Relaxed structures: NbWS2Se2

One point defect at a time was put into NbWS2Se2: S vacancy (next to 3 Nb); Se vacancy (next to 3 W); S-on-W antisite. The perfect cell has 24 atoms. Its lattice was held, and the atoms relaxed.

NbWS2Se2 (P3m1), relaxed in PBE+D3(BJ) (VASP):
{"group": "P3m1", "cell": {"a": 3.286, "c": 12.343}, "sites": [["Nb", "1b", "1/3", "2/3", 0.7433], ["S", "1b", "1/3", "2/3", 0.1238], ["S", "1c", "2/3", "1/3", 0.6179], ["Se", "1b", "1/3", "2/3", 0.3836], ["Se", "1c", "2/3", "1/3", 0.8852], ["W", "1c", "2/3", "1/3", 0.2461]]}

A neutral S vacancy (next to 3 Nb) in NbWS2Se2 (P3m1), 24-atom cell, relaxed in PBE+D3(BJ) (VASP):
{"group": "P3m1", "cell": {"a": 6.573, "c": 12.343}, "sites": [["Nb", "1a", 0, 0, 0.7478], ["Nb", "3d", 0.0261, 0.5131, 0.7463], ["S", "1a", 0, 0, 0.1229], ["S", "3d", 0.1648, 0.3297, 0.6175], ["S", "3d", 0.5003, 0.0005, 0.1226], ["Se", "1a", 0, 0, 0.3827], ["Se", "1c", "2/3", "1/3", 0.8682], ["Se", "3d", 0.1677, 0.3353, 0.8911], ["Se", "3d", 0.5002, 0.0004, 0.3826], ["W", "1c", "2/3", "1/3", 0.2449], ["W", "3d", 0.1666, 0.3332, 0.2451]]}

A neutral Se vacancy (next to 3 W) in NbWS2Se2 (P3m1), 24-atom cell, relaxed in PBE+D3(BJ) (VASP):
{"group": "P3m1", "cell": {"a": 6.573, "c": 12.343}, "sites": [["Nb", "1a", 0, 0, 0.7419], ["Nb", "3d", 0.5004, 0.0008, 0.7432], ["S", "1a", 0, 0, 0.1218], ["S", "1c", "2/3", "1/3", 0.6173], ["S", "3d", 0.0075, 0.5037, 0.1257], ["S", "3d", 0.1672, 0.3345, 0.6175], ["Se", "1c", "2/3", "1/3", 0.8855], ["Se", "3d", 0.1664, 0.3329, 0.8845], ["Se", "3d", 0.5011, 0.0022, 0.3836], ["W", "1c", "2/3", "1/3", 0.2457], ["W", "3d", 0.1608, 0.3216, 0.2468]]}

A neutral S-on-W antisite in NbWS2Se2 (P3m1), 24-atom cell, relaxed in PBE+D3(BJ) (VASP):
{"group": "P3m1", "cell": {"a": 6.573, "c": 12.343}, "sites": [["Nb", "1a", 0, 0, 0.7424], ["Nb", "3d", 0.001, 0.5005, 0.7408], ["S", "1a", 0, 0, 0.1197], ["S", "1c", "2/3", "1/3", 0.3021], ["S", "1c", "2/3", "1/3", 0.6152], ["S", "3d", 0.0005, 0.5002, 0.1219], ["S", "3d", 0.1661, 0.3321, 0.6162], ["Se", "1a", 0, 0, 0.3725], ["Se", "1c", "2/3", "1/3", 0.8818], ["Se", "3d", 0.0257, 0.5128, 0.3894], ["Se", "3d", 0.1671, 0.3343, 0.8836], ["W", "3d", 0.1729, 0.3458, 0.2369]]}
